Relaxed structures: HfTa2Nb3N6

One point defect at a time was put into HfTa2Nb3N6: Nb vacancy (site 1 of 3); C interstitial. The perfect cell has 24 atoms. Its lattice was held, and the atoms relaxed.

HfTa2Nb3N6 (Pm), relaxed in r2SCAN (VASP):
{"group": "Pm", "cell": {"a": 2.992, "b": 5.568, "c": 7.906, "beta": 100.91}, "sites": [["Hf", "1a", 0.5553, 0, 0.1108], ["N", "2c", 0.334, 0.2515, 0.6679], ["N", "2c", 0.667, 0.2551, 0.3342], ["N", "2c", 0.9993, 0.2556, 0.9986], ["Nb", "1a", 0.2233, 0, 0.4469], ["Nb", "1a", 0.8865, 0, 0.7732], ["Nb", "1b", 0.7784, 0.5, 0.5566], ["Ta", "1b", 0.1115, 0.5, 0.2228], ["Ta", "1b", 0.4442, 0.5, 0.8882]]}

HfTa2Nb3N6 (Pm), relaxed in PBEsol (Quantum ESPRESSO):
{"group": "Pm", "cell": {"a": 2.979, "b": 5.503, "c": 7.876, "beta": 100.9}, "sites": [["Hf", "1a", 0.5554, 0, 0.1107], ["N", "2c", 0.3338, 0.2512, 0.6678], ["N", "2c", 0.6676, 0.255, 0.3351], ["N", "2c", 0.9989, 0.2562, 0.9978], ["Nb", "1a", 0.2237, 0, 0.4471], ["Nb", "1a", 0.8869, 0, 0.7736], ["Nb", "1b", 0.7782, 0.5, 0.5566], ["Ta", "1b", 0.1114, 0.5, 0.2229], ["Ta", "1b", 0.4438, 0.5, 0.8879]]}

A neutral Nb vacancy (site 1 of 3) in HfTa2Nb3N6 (Pm), 24-atom cell, relaxed in r2SCAN (VASP):
23
Lattice="0 -5.9833 0 -5.5677 -2.9917 0 0 1.4958 -7.7634" pbc="T T T"
N -4.155 -4.488 -7.752
N -1.39 -4.486 -7.753
N -4.177 -1.494 -7.753
N -1.413 -1.496 -7.752
Ta -2.786 -5.984 -6.895
Ta -2.781 -2.993 -6.895
Nb 0 -4.527 -5.993
Nb 0 -1.453 -5.976
N -4.169 -5.983 -5.178
N -4.139 -2.99 -5.249
N -1.398 -2.992 -5.178
N -1.428 0.002 -5.249
Nb -2.782 -4.488 -4.305
Nb -2.785 -1.496 -4.305
Nb 0 -2.995 -3.375
N -4.122 -7.413 -2.571
N -4.12 -4.555 -2.574
N -1.446 -4.422 -2.571
N -1.447 -1.563 -2.574
Ta -2.723 -5.985 -1.752
Ta -2.844 -2.993 -1.752
Hf 0 -4.463 -0.898
Hf 0 -1.518 -0.913

A neutral Nb vacancy (site 1 of 3) in HfTa2Nb3N6 (Pm), 24-atom cell, relaxed in PBEsol (Quantum ESPRESSO):
23
Lattice="0 -5.9587 0 -5.5032 -2.9793 0 0 1.4897 -7.7337" pbc="T T T"
N -4.1 -4.468 -7.72
N -1.383 -4.469 -7.712
N -4.121 -1.489 -7.712
N -1.404 -1.489 -7.72
Ta -2.754 -5.96 -6.867
Ta -2.749 -2.981 -6.867
Nb 0 -4.508 -5.966
Nb 0 -1.449 -5.953
N -4.122 -5.959 -5.158
N -4.09 -2.978 -5.216
N -1.381 -2.979 -5.158
N -1.414 0.001 -5.216
Nb -2.75 -4.469 -4.289
Nb -2.753 -1.49 -4.289
Nb 0 -2.982 -3.387
N -4.072 -7.385 -2.57
N -4.07 -4.534 -2.573
N -1.431 -4.405 -2.57
N -1.433 -1.555 -2.573
Ta -2.69 -5.96 -1.742
Ta -2.813 -2.981 -1.742
Hf 0 -4.451 -0.898
Hf 0 -1.504 -0.914

A neutral C interstitial in HfTa2Nb3N6 (Pm), 24-atom cell, relaxed in r2SCAN (VASP):
25
Lattice="0 -5.9833 0 -5.5677 -2.9917 0 0 1.4958 -7.7634" pbc="T T T"
N -4.197 -4.292 -7.729
N -4.243 -1.374 -7.75
N -1.502 -1.335 -7.731
N -1.56 -4.391 -7.537
Ta -2.883 -5.87 -6.862
Ta -2.849 -2.865 -6.885
Nb -0.073 -4.372 -5.994
Nb -0.065 -1.38 -5.997
N -4.248 -5.886 -5.165
N -4.195 -2.879 -5.248
N -1.465 -2.9 -5.16
N -1.491 0.087 -5.201
Nb -2.854 -4.407 -4.32
Nb -2.861 -1.409 -4.324
Nb -0.048 0.073 -3.677
Nb -0.068 -2.917 -3.474
N -1.551 -1.616 -2.667
N -4.216 -7.361 -2.599
N -4.261 -4.386 -2.583
C -1.445 -4.405 -2.581
N -0.857 -5.537 -1.943
Ta -2.886 -5.897 -1.717
Ta -2.891 -2.913 -1.734
Hf -0.16 -1.291 -0.859
Hf -0.024 -4.243 -0.678

A neutral C interstitial in HfTa2Nb3N6 (Pm), 24-atom cell, relaxed in PBEsol (Quantum ESPRESSO):
25
Lattice="0 -5.9587 0 -5.5032 -2.9793 0 0 1.4897 -7.7337" pbc="T T T"
N -4.146 -4.268 -7.693
N -4.188 -1.369 -7.71
N -1.492 -1.321 -7.697
N -1.534 -4.364 -7.509
Ta -2.812 -2.845 -6.857
Ta -2.853 -5.84 -6.838
Nb -0.07 -4.358 -5.966
Nb -0.063 -1.377 -5.976
N -4.145 -2.869 -5.231
N -1.473 0.09 -5.184
N -4.199 -5.86 -5.146
N -1.447 -2.887 -5.139
Nb -2.82 -4.384 -4.305
Nb -2.829 -1.399 -4.311
Nb -0.041 0.056 -3.654
Nb -0.065 -2.912 -3.462
N -1.528 -1.601 -2.668
N -4.175 -7.339 -2.591
N -4.206 -4.372 -2.581
C -1.432 -4.39 -2.57
N -0.857 -5.523 -1.935
Ta -2.867 -5.875 -1.709
Ta -2.856 -2.897 -1.724
Hf -0.155 -1.287 -0.861
Hf -0.03 -4.231 -0.675
